Relaxed structures: PbZnS2

In PbZnS2, every S atom was replaced by Se or Te. Each began in the structure of PbZnS2, and the atoms and the lattice relaxed within its symmetry.

PbZnSe2 (R-3m), held on the lattice of PbZnS2, relaxed in PBE (VASP):
{"group": "R-3m", "cell": {"a": 3.895, "c": 19.575}, "sites": [["Pb", "3a", 0, 0, 0], ["Se", "6c", 0, 0, 0.2355], ["Zn", "3b", 0, 0, 0.5]]}
